Relaxed structures: Fe3Sn7

One point defect at a time was put into Fe3Sn7: Sn-on-Fe antisite; H interstitial; B interstitial. The perfect cell has 40 atoms. Its lattice was held, and the atoms relaxed.

Fe3Sn7 (Im-3m), relaxed in r2SCAN:
{"group": "Im-3m", "cell": {"a": 9.171}, "sites": [["Fe", "12e", 0, 0, 0.3494], ["Sn", "12d", 0, 0.25, 0.5], ["Sn", "16f", 0.1604, 0.1604, 0.1604]]}

Fe3Sn7 (Im-3m), relaxed in PBEsol:
{"group": "Im-3m", "cell": {"a": 9.118}, "sites": [["Fe", "12e", 0, 0, 0.3488], ["Sn", "12d", 0, 0.25, 0.5], ["Sn", "16f", 0.1605, 0.1605, 0.1605]]}

Fe3Sn7 (Im-3m), relaxed in r2SCAN+rVV10:
{"group": "Im-3m", "cell": {"a": 9.133}, "sites": [["Fe", "12e", 0, 0, 0.3491], ["Sn", "12d", 0, 0.25, 0.5], ["Sn", "16f", 0.1605, 0.1605, 0.1605]]}

A neutral Sn-on-Fe antisite in Fe3Sn7 (Im-3m), 40-atom cell, relaxed in r2SCAN:
{"group": "P4mm", "cell": {"a": 9.171, "c": 9.171}, "sites": [["Fe", "1a", 0, 0, 0.3705], ["Fe", "1b", 0.5, 0.5, 0.147], ["Fe", "1b", 0.5, 0.5, 0.8429], ["Fe", "4e", 0, 0.3459, 0.0026], ["Fe", "4f", 0.156, 0.5, 0.4983], ["Sn", "1a", 0, 0, 0.6608], ["Sn", "2c", 0, 0.5, 0.242], ["Sn", "2c", 0, 0.5, 0.7498], ["Sn", "4d", 0.1603, 0.1603, 0.1709], ["Sn", "4d", 0.1789, 0.1789, 0.8603], ["Sn", "4d", 0.3393, 0.3393, 0.6545], ["Sn", "4d", 0.3412, 0.3412, 0.3351], ["Sn", "4e", 0, 0.2704, 0.4767], ["Sn", "4f", 0.2501, 0.5, 0.0003]]}

A neutral Sn-on-Fe antisite in Fe3Sn7 (Im-3m), 40-atom cell, relaxed in PBEsol:
{"group": "P4mm", "cell": {"a": 9.118, "c": 9.118}, "sites": [["Fe", "1a", 0, 0, 0.3692], ["Fe", "1b", 0.5, 0.5, 0.1471], ["Fe", "1b", 0.5, 0.5, 0.8428], ["Fe", "4e", 0, 0.3465, 0.0025], ["Fe", "4f", 0.1556, 0.5, 0.4981], ["Sn", "1a", 0, 0, 0.6609], ["Sn", "2c", 0, 0.5, 0.2427], ["Sn", "2c", 0, 0.5, 0.7497], ["Sn", "4d", 0.1605, 0.1605, 0.1708], ["Sn", "4d", 0.1787, 0.1787, 0.8598], ["Sn", "4d", 0.3391, 0.3391, 0.6545], ["Sn", "4d", 0.341, 0.341, 0.3349], ["Sn", "4e", 0, 0.269, 0.4777], ["Sn", "4f", 0.2502, 0.5, 0.0004]]}

A neutral Sn-on-Fe antisite in Fe3Sn7 (Im-3m), 40-atom cell, relaxed in r2SCAN+rVV10:
{"group": "P4mm", "cell": {"a": 9.133, "c": 9.133}, "sites": [["Fe", "1a", 0, 0, 0.3701], ["Fe", "1b", 0.5, 0.5, 0.147], ["Fe", "1b", 0.5, 0.5, 0.8429], ["Fe", "4e", 0, 0.346, 0.0026], ["Fe", "4f", 0.1559, 0.5, 0.4984], ["Sn", "1a", 0, 0, 0.6608], ["Sn", "2c", 0, 0.5, 0.2424], ["Sn", "2c", 0, 0.5, 0.7498], ["Sn", "4d", 0.1603, 0.1603, 0.1708], ["Sn", "4d", 0.1787, 0.1787, 0.8601], ["Sn", "4d", 0.3392, 0.3392, 0.6545], ["Sn", "4d", 0.3411, 0.3411, 0.335], ["Sn", "4e", 0, 0.27, 0.477], ["Sn", "4f", 0.2501, 0.5, 0.0003]]}

A neutral H interstitial in Fe3Sn7 (Im-3m), 40-atom cell, relaxed in r2SCAN:
41
Lattice="0 0 9.1706 -9.1706 0 0 0 -9.1706 0" pbc="T T T"
Fe -3.21 -9.137 0.012
Sn -4.598 -6.824 0.001
Fe -0.01 -5.925 0.01
Sn -2.306 -4.553 0.011
Sn -6.887 -4.532 0.033
Fe -0.004 -3.171 0.004
Sn -4.593 -2.273 0.034
Fe -4.595 -4.563 1.405
Sn -7.703 -7.655 1.464
Sn -1.476 -7.671 1.476
Sn -7.693 -1.432 1.478
Sn -1.466 -1.447 1.466
Sn -4.574 -9.138 2.314
Sn -0.011 -4.553 2.306
Sn -3.128 -6.028 3.128
Sn -6.058 -3.094 3.111
Sn -3.114 -3.078 3.114
Fe -0.012 -9.137 3.21
Sn -6.08 -6.028 3.151
Sn -6.893 -0.056 4.516
Sn -2.314 -9.138 4.574
Fe -4.627 -7.731 4.627
Sn -0.001 -6.824 4.598
Fe -1.405 -4.563 4.595
Fe -7.8 -4.518 4.592
Sn -0.034 -2.273 4.593
Fe -4.578 -1.362 4.578
H -5.709 -7.776 5.709
Fe -9.168 -9.114 5.949
Sn -3.151 -6.028 6.08
Sn -6.134 -5.804 6.134
Sn -3.111 -3.094 6.058
Sn -6.065 -2.941 6.065
Sn -0.033 -4.532 6.887
Sn -4.516 -0.056 6.893
Sn -1.464 -7.655 7.703
Sn -7.69 -7.639 7.69
Sn -7.726 -1.404 7.726
Sn -1.478 -1.432 7.693
Fe -4.592 -4.518 7.8
Fe -5.949 -9.114 9.168

A neutral H interstitial in Fe3Sn7 (Im-3m), 40-atom cell, relaxed in PBEsol:
41
Lattice="0 0 9.1182 -9.1182 0 0 0 -9.1182 0" pbc="T T T"
Fe -3.185 -9.081 0.013
Fe -0.008 -5.896 0.008
Sn -6.849 -4.507 0.03
Sn -2.29 -4.526 0.012
Fe -0.006 -3.149 0.006
Sn -4.567 -2.255 0.035
Fe -4.569 -4.534 1.397
Sn -7.66 -7.614 1.451
Sn -1.472 -7.618 1.472
Sn -7.649 -1.428 1.473
Sn -1.46 -1.432 1.46
Sn -4.55 -9.082 2.294
Sn -0.012 -4.526 2.29
Sn -6.05 -5.999 3.125
Sn -3.113 -5.989 3.113
Sn -6.023 -3.076 3.096
Sn -3.094 -3.054 3.094
Fe -0.013 -9.081 3.185
Sn -6.861 -0.054 4.49
Sn -2.294 -9.082 4.55
Fe -4.6 -7.693 4.6
Sn -9.117 -6.789 4.571
Fe -7.756 -4.492 4.564
Fe -1.397 -4.534 4.569
Sn -0.035 -2.255 4.567
Fe -4.552 -1.35 4.552
H -5.691 -7.746 5.691
Fe -9.116 -9.066 5.922
Sn -3.096 -3.076 6.023
Sn -6.034 -2.924 6.034
Sn -3.125 -5.999 6.05
Sn -6.089 -5.773 6.089
Sn -0.03 -4.507 6.849
Sn -4.49 -0.054 6.861
Sn -7.637 -7.594 7.637
Sn -1.473 -1.428 7.649
Sn -1.451 -7.614 7.66
Sn -7.682 -1.399 7.682
Fe -4.564 -4.492 7.756
Fe -5.922 -9.066 9.116
Sn -4.571 -6.789 9.117

A neutral H interstitial in Fe3Sn7 (Im-3m), 40-atom cell, relaxed in r2SCAN+rVV10:
41
Lattice="0 0 9.1326 -9.1326 0 0 0 -9.1326 0" pbc="T T T"
Fe -3.197 -9.099 0.012
Sn -4.579 -6.795 0
Fe -0.01 -5.899 0.01
Sn -6.857 -4.513 0.032
Sn -2.297 -4.534 0.011
Fe -0.004 -3.158 0.004
Sn -4.573 -2.264 0.035
Fe -4.576 -4.545 1.401
Sn -7.671 -7.623 1.458
Sn -1.472 -7.638 1.472
Sn -7.661 -1.427 1.471
Sn -1.461 -1.441 1.461
Sn -4.556 -9.098 2.305
Sn -0.011 -4.534 2.297
Sn -6.058 -6.004 3.135
Sn -3.116 -6.005 3.116
Sn -6.033 -3.079 3.097
Sn -3.099 -3.065 3.099
Fe -0.012 -9.099 3.197
Sn -6.865 -0.057 4.495
Sn -2.305 -9.098 4.556
Fe -4.61 -7.698 4.61
Sn 0 -6.795 4.579
Fe -7.766 -4.498 4.573
Fe -1.401 -4.545 4.576
Sn -0.035 -2.264 4.573
Fe -4.559 -1.357 4.559
H -5.692 -7.752 5.692
Fe -9.13 -9.076 5.924
Sn -3.097 -3.079 6.033
Sn -6.041 -2.93 6.041
Sn -3.135 -6.004 6.058
Sn -6.105 -5.783 6.105
Sn -0.032 -4.513 6.857
Sn -4.495 -0.057 6.865
Sn -7.657 -7.605 7.657
Sn -1.458 -7.623 7.671
Sn -7.691 -1.397 7.691
Sn -1.471 -1.427 7.661
Fe -4.573 -4.498 7.766
Fe -5.924 -9.076 9.13

A neutral B interstitial in Fe3Sn7 (Im-3m), 40-atom cell, relaxed in r2SCAN:
{"group": "Amm2", "cell": {"a": 9.171, "b": 12.969, "c": 12.969}, "sites": [["B", "2b", 0.5, 0, 0.2795], ["Fe", "4c", 0.1243, 0, 0.5108], ["Fe", "4c", 0.3461, 0, 0.0003], ["Fe", "4d", 0, 0.1729, 0.176], ["Fe", "4d", 0, 0.1752, 0.8307], ["Fe", "4e", 0.5, 0.1478, 0.3259], ["Fe", "4e", 0.5, 0.1777, 0.6797], ["Sn", "4c", 0.1583, 0, 0.1601], ["Sn", "4c", 0.159, 0, 0.8415], ["Sn", "4c", 0.2903, 0, 0.3579], ["Sn", "4c", 0.3381, 0, 0.6664], ["Sn", "4d", 0, 0.1331, 0.6367], ["Sn", "4d", 0, 0.135, 0.378], ["Sn", "4e", 0.5, 0.1212, 0.1243], ["Sn", "4e", 0.5, 0.1238, 0.8737], ["Sn", "8f", 0.1603, 0.1614, 0.0014], ["Sn", "8f", 0.2544, 0.2471, 0.253], ["Sn", "8f", 0.3411, 0.1638, 0.508]]}

A neutral B interstitial in Fe3Sn7 (Im-3m), 40-atom cell, relaxed in PBEsol:
{"group": "Amm2", "cell": {"a": 9.118, "b": 12.895, "c": 12.895}, "sites": [["B", "2b", 0.5, 0, 0.2749], ["Fe", "4c", 0.1367, 0, 0.5125], ["Fe", "4c", 0.349, 0, 0.9996], ["Fe", "4d", 0, 0.1729, 0.1767], ["Fe", "4d", 0, 0.1758, 0.8311], ["Fe", "4e", 0.5, 0.1496, 0.3246], ["Fe", "4e", 0.5, 0.1785, 0.68], ["Sn", "4c", 0.1588, 0, 0.8424], ["Sn", "4c", 0.1589, 0, 0.1587], ["Sn", "4c", 0.292, 0, 0.3561], ["Sn", "4c", 0.3387, 0, 0.6679], ["Sn", "4d", 0, 0.1296, 0.6358], ["Sn", "4d", 0, 0.1318, 0.3824], ["Sn", "4e", 0.5, 0.1235, 0.123], ["Sn", "4e", 0.5, 0.1265, 0.8735], ["Sn", "8f", 0.1609, 0.1624, 0.0016], ["Sn", "8f", 0.252, 0.2466, 0.2529], ["Sn", "8f", 0.341, 0.162, 0.5078]]}

A neutral B interstitial in Fe3Sn7 (Im-3m), 40-atom cell, relaxed in r2SCAN+rVV10:
{"group": "Amm2", "cell": {"a": 9.133, "b": 12.915, "c": 12.915}, "sites": [["B", "2b", 0.5, 0, 0.278], ["Fe", "4c", 0.1252, 0, 0.511], ["Fe", "4c", 0.346, 0, 0.0002], ["Fe", "4d", 0, 0.1727, 0.1762], ["Fe", "4d", 0, 0.1751, 0.8308], ["Fe", "4e", 0.5, 0.1486, 0.3259], ["Fe", "4e", 0.5, 0.1778, 0.6796], ["Sn", "4c", 0.1585, 0, 0.1602], ["Sn", "4c", 0.1591, 0, 0.8414], ["Sn", "4c", 0.2908, 0, 0.3578], ["Sn", "4c", 0.3382, 0, 0.6665], ["Sn", "4d", 0, 0.1329, 0.6367], ["Sn", "4d", 0, 0.1347, 0.3784], ["Sn", "4e", 0.5, 0.1216, 0.1238], ["Sn", "4e", 0.5, 0.1241, 0.8738], ["Sn", "8f", 0.1604, 0.1614, 0.0015], ["Sn", "8f", 0.2539, 0.2472, 0.2531], ["Sn", "8f", 0.3409, 0.1637, 0.5079]]}
